Crystal record: PrMnCo (Ima2)

The starting structure is that of LaRu2 (Fd-3m), with La replaced by Pr and Ru replaced by equal parts of Mn and Co in one ordered arrangement.

How was it computed?
Structure relaxed by PBE in the program VASP. Relaxed separately: the machine-learned potential MACE-MPA-0.

Computing times, on virtual CPUs of a shared server
Method | k-points | One run
PBE (VASP) | 9×9×9 | 9.8 min on 16 CPUs
MACE-MPA-0 | n/a | under 1 s on 1 CPU
One run is the wall time to compute the 6-atom cell from scratch, at fixed geometry with those k-points, plus any analysis of its bands, orbitals and charges, which differs between methods.

The relaxed crystal lies within 0.1 Å of the higher symmetry Imma. In a test of crystals so near a higher symmetry, about one in twenty had stopped over 1 meV per atom short of its minimum. The density of states is a broadened average over interpolated bands, and can be 20% or more from the value at the Fermi level itself. The formation energy's elemental references include antiferromagnetic fcc Mn. PBE: Without U the 4f levels lie too near the Fermi level. Bulk PrMnCo was computed with one antiparallel order, which can lower its symmetry. At its relaxed geometry under PBE, the parallel order ends about 95 meV per magnetic atom higher, and no other order was tried.

What does the calculation predict?
Method | Formation energy (eV/atom) | Volume per atom (Å³) | Bulk modulus (GPa) | Density of states at E_F (states/eV per atom)
PBE | −0.119 | 15.89 | n/a | 2.30
MACE-MPA-0 | 0.030 | 17.74 | 76 | n/a

It has no band gap in PBE, and the states at the Fermi level are mainly Pr f. With 13×13×13 k-points in place of 9×9×9, PBE converged to another spin state.

What is known of its stability?
At 0 K, MACE-MPA-0 finds no imaginary vibration in a supercell of 48 atoms.

Where are the atoms?
The crystal is orthorhombic (Ima2). Its primitive cell in POSCAR format:
PrMnCo
1.0
-2.6699 3.6733 -2.4311
2.6699 3.6733 2.4312
2.6699 -3.6733 -2.4312
Mn Co Pr
2 2 2
Direct
0.4974 0.001 0.4964
0.9953 0.999 0.9964
0.4991 0 0.9991
0.4991 0.5 0.4991
0.1329 0.3783 0.7545
0.8762 0.6217 0.2545